Relaxed structures: LaAgAl3

In LaAgAl3, one Al atom in 27 (5-fold site) was replaced by Si or Sn. All runs used one cell of 45 atoms, in which the atoms and the lattice relaxed.

LaAgAl3 (I4mm), relaxed in r2SCAN:
{"group": "I4mm", "cell": {"a": 4.357, "c": 11.107}, "sites": [["Ag", "2a", 0, 0, 0.3746], ["Al", "2a", 0, 0, 0.6044], ["Al", "4b", 0, 0.5, 0.2481], ["La", "2a", 0, 0, 0.0088]]}

LaAgAl3 (I4mm), relaxed in r2SCAN+D3(BJ):
{"group": "I4mm", "cell": {"a": 4.331, "c": 11.048}, "sites": [["Ag", "2a", 0, 0, 0.3749], ["Al", "2a", 0, 0, 0.6044], ["Al", "4b", 0, 0.5, 0.248], ["La", "2a", 0, 0, 0.0086]]}

Si substituting for Al (5-fold site) in LaAgAl3 (I4mm), 1 in 27, relaxed in r2SCAN:
{"group": "I4mm", "cell": {"a": 13.064, "c": 11.059}, "sites": [["Ag", "2a", 0, 0, 0.9564], ["Ag", "8c", 0.1662, 0.1662, 0.4608], ["Ag", "8d", 0, 0.3328, 0.958], ["Al", "4b", 0, 0.5, 0.0839], ["Al", "8c", 0.1666, 0.1666, 0.2302], ["Al", "8d", 0, 0.1628, 0.5867], ["Al", "8d", 0, 0.1667, 0.0852], ["Al", "8d", 0, 0.3335, 0.7277], ["Al", "16e", 0.1662, 0.332, 0.0852], ["La", "2a", 0, 0, 0.3244], ["La", "8c", 0.1655, 0.1655, 0.8235], ["La", "8d", 0, 0.3333, 0.3242], ["Si", "2a", 0, 0, 0.7287]]}

Si substituting for Al (5-fold site) in LaAgAl3 (I4mm), 1 in 27, relaxed in PBE:
{"group": "I4mm", "cell": {"a": 13.109, "c": 11.097}, "sites": [["Ag", "2a", 0, 0, 0.9564], ["Ag", "8c", 0.1662, 0.1662, 0.4606], ["Ag", "8d", 0, 0.3328, 0.9575], ["Al", "4b", 0, 0.5, 0.084], ["Al", "8c", 0.1666, 0.1666, 0.2305], ["Al", "8d", 0, 0.1627, 0.587], ["Al", "8d", 0, "1/6", 0.0855], ["Al", "8d", 0, 0.3335, 0.7277], ["Al", "16e", 0.1661, 0.332, 0.0854], ["La", "2a", 0, 0, 0.3242], ["La", "8c", 0.1654, 0.1654, 0.8231], ["La", "8d", 0, 0.3333, 0.3239], ["Si", "2a", 0, 0, 0.7294]]}

Si substituting for Al (5-fold site) in LaAgAl3 (I4mm), 1 in 27, relaxed in r2SCAN+D3(BJ):
{"group": "I4mm", "cell": {"a": 12.984, "c": 11.005}, "sites": [["Ag", "2a", 0, 0, 0.956], ["Ag", "8c", 0.1662, 0.1662, 0.4604], ["Ag", "8d", 0, 0.3328, 0.9577], ["Al", "4b", 0, 0.5, 0.084], ["Al", "8c", 0.1666, 0.1666, 0.2302], ["Al", "8d", 0, 0.163, 0.5868], ["Al", "8d", 0, 0.1666, 0.0852], ["Al", "8d", 0, 0.3336, 0.7277], ["Al", "16e", 0.1662, 0.3321, 0.0853], ["La", "2a", 0, 0, 0.3245], ["La", "8c", 0.1656, 0.1656, 0.8237], ["La", "8d", 0, 0.3333, 0.3245], ["Si", "2a", 0, 0, 0.7285]]}

Sn substituting for Al (5-fold site) in LaAgAl3 (I4mm), 1 in 27, relaxed in r2SCAN:
{"group": "I4mm", "cell": {"a": 13.131, "c": 11.093}, "sites": [["Ag", "2a", 0, 0, 0.9685], ["Ag", "8c", 0.1674, 0.1674, 0.4591], ["Ag", "8d", 0, 0.3336, 0.9598], ["Al", "4b", 0, 0.5, 0.0852], ["Al", "8c", 0.167, 0.167, 0.2291], ["Al", "8d", 0, 0.1684, 0.0864], ["Al", "8d", 0, 0.1758, 0.5791], ["Al", "8d", 0, 0.3349, 0.7306], ["Al", "16e", 0.1662, 0.3336, 0.5857], ["La", "2a", 0, 0, 0.3247], ["La", "8c", 0.1677, 0.1677, 0.8253], ["La", "8d", 0, 0.3331, 0.3233], ["Sn", "2a", 0, 0, 0.7246]]}

Sn substituting for Al (5-fold site) in LaAgAl3 (I4mm), 1 in 27, relaxed in PBE:
{"group": "I4mm", "cell": {"a": 13.181, "c": 11.128}, "sites": [["Ag", "2a", 0, 0, 0.9681], ["Ag", "8c", 0.1676, 0.1676, 0.4588], ["Ag", "8d", 0, 0.3336, 0.9596], ["Al", "4b", 0, 0.5, 0.0855], ["Al", "8c", 0.167, 0.167, 0.2293], ["Al", "8d", 0, 0.1683, 0.0867], ["Al", "8d", 0, 0.1765, 0.5789], ["Al", "8d", 0, 0.335, 0.7309], ["Al", "16e", 0.1662, 0.3338, 0.5861], ["La", "2a", 0, 0, 0.3247], ["La", "8c", 0.1677, 0.1677, 0.8248], ["La", "8d", 0, 0.3331, 0.3231], ["Sn", "2a", 0, 0, 0.7239]]}

Sn substituting for Al (5-fold site) in LaAgAl3 (I4mm), 1 in 27, relaxed in r2SCAN+D3(BJ):
{"group": "I4mm", "cell": {"a": 13.051, "c": 11.038}, "sites": [["Ag", "2a", 0, 0, 0.968], ["Ag", "8c", 0.1674, 0.1674, 0.4587], ["Ag", "8d", 0, 0.3336, 0.9595], ["Al", "4b", 0, 0.5, 0.0852], ["Al", "8c", 0.167, 0.167, 0.2291], ["Al", "8d", 0, 0.1683, 0.0865], ["Al", "8d", 0, 0.1758, 0.5793], ["Al", "8d", 0, 0.3349, 0.7306], ["Al", "16e", 0.1662, 0.3336, 0.5857], ["La", "2a", 0, 0, 0.3249], ["La", "8c", 0.1677, 0.1677, 0.8254], ["La", "8d", 0, 0.3332, 0.3235], ["Sn", "2a", 0, 0, 0.7244]]}
